Computed properties of TiNb4C4 (I4/m)

The starting structure is a calculated one from the Alexandria database (agm006043442).

How was it computed?
r2SCAN: meta-GGA DFT (our DFT code), gave the structure
HSE06: hybrid DFT (our DFT code), at the r2SCAN geometry
PBEsol: plane-wave DFT (our DFT code), relaxed for itself
MACE-MPA-0: machine-learned potential, relaxed for itself

Computing times, on virtual CPUs of a shared AMD EPYC server
Method | k-points | One run
r2SCAN (our DFT code) | 8×8×8 | 59 s on 1 CPU
r2SCAN (VASP) | 8×8×8 | not given
PBEsol (our DFT code) | 8×8×8 | 43 s on 1 CPU
r2SCAN+SOC (our DFT code) | 8×8×8 | 90 s on 2 CPUs
HSE06 (our DFT code) | 8×8×8 | 63 s on 8 CPUs
HSE12s (our DFT code) | 8×8×8 | 83 s on 8 CPUs
MACE-MPA-0 | n/a | under 1 s on 1 CPU
One run is the wall time to compute the 9-atom cell from scratch, at fixed geometry with those k-points, plus any analysis of its bands, orbitals and charges, which differs between methods.

The formation energy's elemental references include diamond-cubic C. HSE06 tends to make a metal's bands too wide and its moments too large, so a GGA is often nearer to measurement. The density of states is a broadened average over interpolated bands, and can be 20% or more from the value at the Fermi level itself.

Where are the atoms?
The crystal is tetragonal (I4/m). Its primitive cell in POSCAR format:
TiNb4C4
1.0
-3.5096 -3.5096 -2.2417
3.5096 3.5096 -2.2417
3.5096 -3.5096 2.2417
C Ti Nb
4 1 4
Direct
0.9033 0.7049 0.6082
0.0967 0.2951 0.3918
0.7049 0.0967 0.8016
0.2951 0.9033 0.1984
0 0 0
0.8142 0.3859 0.2
0.1858 0.6141 0.8
0.3859 0.1858 0.5717
0.6141 0.8142 0.4283

What is known of its stability?
At 0 K, PBEsol finds no imaginary vibration at the zone centre.

What does the calculation predict?
Property | Method and value
Formation energy (eV/atom) | r2SCAN gives −0.785, PBEsol gives −0.721, MACE-MPA-0 gives −0.671
Volume per atom (Å³) | r2SCAN gives 12.27, PBEsol gives 11.98, MACE-MPA-0 gives 12.27
Bulk modulus (GPa) | PBEsol gives 242, MACE-MPA-0 gives 248
Density of states at E_F (states/eV per atom) | r2SCAN gives 0.45, HSE06 gives 0.35, PBEsol gives 0.49
Shear modulus (GPa) | PBEsol gives 156, MACE-MPA-0 gives 140
Debye temperature from elasticity (K) | PBEsol gives 672, MACE-MPA-0 gives 640

It has no band gap in r2SCAN, and the states at the Fermi level are mainly Nb d and Ti d. It has none in HSE06 or HSE12s either.